Relaxed structures: InGaS3

In InGaS3, every S atom was replaced by O, Se or Te. Each began in the structure of InGaS3, and the atoms and the lattice relaxed within its symmetry.

InGaS3 (P63/mmc), unstable to distortion according to a learned potential, relaxed in PBEsol (Quantum ESPRESSO):
{"group": "P6_3/mmc", "cell": {"a": 3.964, "c": 15.386}, "sites": [["Ga", "2c", "1/3", "2/3", 0.25], ["In", "2a", 0, 0, 0], ["S", "2b", 0, 0, 0.25], ["S", "4f", "1/3", "2/3", 0.0877]]}

InGaSe3 (P63/mmc), held on the lattice of InGaS3, relaxed in PBEsol (Quantum ESPRESSO):
{"group": "P6_3/mmc", "cell": {"a": 3.964, "c": 15.39}, "sites": [["Ga", "2c", "1/3", "2/3", 0.25], ["In", "2a", 0, 0, 0], ["Se", "2b", 0, 0, 0.25], ["Se", "4f", "1/3", "2/3", 0.0891]]}
